Relaxed structures: As14InTe20

A second In atom was put on Te sites at different distances from the first, in In-doped As2Te3. All runs used one cell of 35 atoms, in which the atoms and the lattice relaxed.

As14InTe20 (R3), relaxed in rVV10:
{"group": "R3", "cell": {"a": 11.07, "c": 29.263}, "sites": [["As", "3a", 0, 0, 0.4086], ["As", "3a", 0, 0, 0.6063], ["As", "9b", 0.047, 0.8083, 0.2583], ["As", "9b", 0.0591, 0.8207, 0.0682], ["As", "9b", 0.1244, 0.4326, 0.6057], ["As", "9b", 0.1503, 0.4372, 0.3918], ["In", "3a", 0, 0, 0.2042], ["Te", "3a", 0, 0, 0.0007], ["Te", "3a", 0, 0, 0.7841], ["Te", "9b", 0.0452, 0.8064, 0.4545], ["Te", "9b", 0.0465, 0.8097, 0.8804], ["Te", "9b", 0.047, 0.8119, 0.6691], ["Te", "9b", 0.1427, 0.4285, 0], ["Te", "9b", 0.1445, 0.4301, 0.2149], ["Te", "9b", 0.1495, 0.4324, 0.7891]]}

As14In2Te19 (P1), close pair, relaxed in rVV10:
35
Lattice="-8.4558 7.3125 -0.0204 -2.0205 -10.8608 0.0292 4.1667 4.7769 9.7541" pbc="T T T"
Te -6.256 -3.61 0.081
As -6.226 -1.012 1.624
As -8.473 2.323 1.788
As -6.494 6.244 1.773
As -4.395 -4.743 1.876
As -2.052 -8.461 2.244
As -2.105 -1.272 2.171
As -4.13 2.446 2.313
Te -1.966 -6.093 3.499
Te -4.164 -2.453 3.502
Te 0.045 -2.393 3.524
Te -6.273 1.236 3.465
Te -6.378 8.476 3.497
Te -4.247 4.89 3.559
In -2.097 1.137 3.791
In 0.107 -0.041 5.82
Te -4.16 -0.043 6.203
Te -6.253 3.609 6.205
Te -2.071 3.619 6.224
Te -1.995 -3.558 6.259
Te 2.066 3.498 6.297
Te -4.244 7.231 6.251
As -4.299 2.273 7.708
As 0.066 -4.604 7.778
As 2.01 -1.092 7.822
As -0.021 2.67 7.894
As -2.307 6.08 7.916
As -2.197 -1.365 8.016
As -4.368 9.648 7.97
Te 0.072 -2.465 9.641
Te -2.112 8.447 9.629
Te 2.13 1.077 9.669
Te -6.269 1.18 9.714
Te -0.001 4.792 9.737
Te -4.163 4.857 9.748

As14In2Te19 (P1), middle pair, relaxed in rVV10:
35
Lattice="-8.3907 7.3218 -0.082 -2.0919 -10.976 0.0876 4.2144 4.7959 9.5694" pbc="T T T"
Te -6.295 3.551 -0.028
Te -4.187 -7.375 0.098
Te -8.381 -0.013 0.067
Te -4.181 -0.005 0.137
Te 0.013 0.015 0.126
As -4.277 2.318 1.588
As -8.364 2.358 1.633
As -6.361 -1.108 1.792
As -2.181 -8.581 1.908
As -6.225 6.237 1.947
As -1.924 -1.219 1.968
As -4.154 -4.804 2.265
Te -6.356 1.18 3.39
Te -2.03 1.11 3.517
Te -6.312 8.536 3.489
Te -2.099 -6.088 3.553
Te 0.083 -2.366 3.564
Te -4.186 5.055 3.62
Te -4.225 -2.437 3.666
In -0.054 -0.129 5.908
In -4.13 7.176 5.991
Te -4.223 -0.054 6.144
Te -6.293 3.553 6.126
Te -2.037 3.561 6.104
Te 2.097 3.568 6.105
Te -2.063 -3.711 6.191
As 2.05 -1.317 7.35
As -2.174 -1.234 7.517
As 0.037 2.334 7.45
As -2.018 6.117 7.612
As -4.423 9.655 7.575
As -3.951 2.27 7.801
As 0.062 -4.752 7.892
Te 2.141 1.066 9.5
Te -2.062 1.122 9.551

As14In2Te19 (P1), far pair, relaxed in rVV10:
35
Lattice="-8.4504 7.3319 0.0464 -2.0617 -10.9396 -0.0997 4.2115 4.9326 9.7199" pbc="T T T"
Te -4.219 0.073 0.047
As -6.291 -0.982 1.598
As -4.215 2.501 1.626
As -2.095 -1.416 1.915
As -6.296 6.186 1.932
As -2.124 -8.647 2.118
As -4.229 -4.78 2.159
As -8.418 2.46 2.156
Te -6.275 1.285 3.421
In -2.153 -6.167 3.481
Te -4.18 -2.387 3.498
Te 0.046 -2.442 3.496
Te -4.239 4.932 3.487
Te -6.377 8.495 3.602
Te -2.02 1.07 3.651
In 0.154 0.25 5.947
Te 0.003 -7.156 6.058
Te -2.069 -3.555 6.149
Te -6.301 3.712 6.15
Te -1.996 3.804 6.114
Te -4.19 0.069 6.242
Te -4.214 7.338 6.254
As 2.166 -1.251 7.455
As 0.015 2.606 7.579
As 0.054 -4.522 7.723
As -2.288 -1.233 7.83
As -2.18 6.057 7.825
As -4.163 2.322 8.015
As -4.464 9.936 7.996
Te 0.064 -2.365 9.616
Te -6.284 1.279 9.592
Te -2.113 1.348 9.647
Te 2.129 1.328 9.66
Te -4.166 4.963 9.686
Te -2.064 8.603 9.714
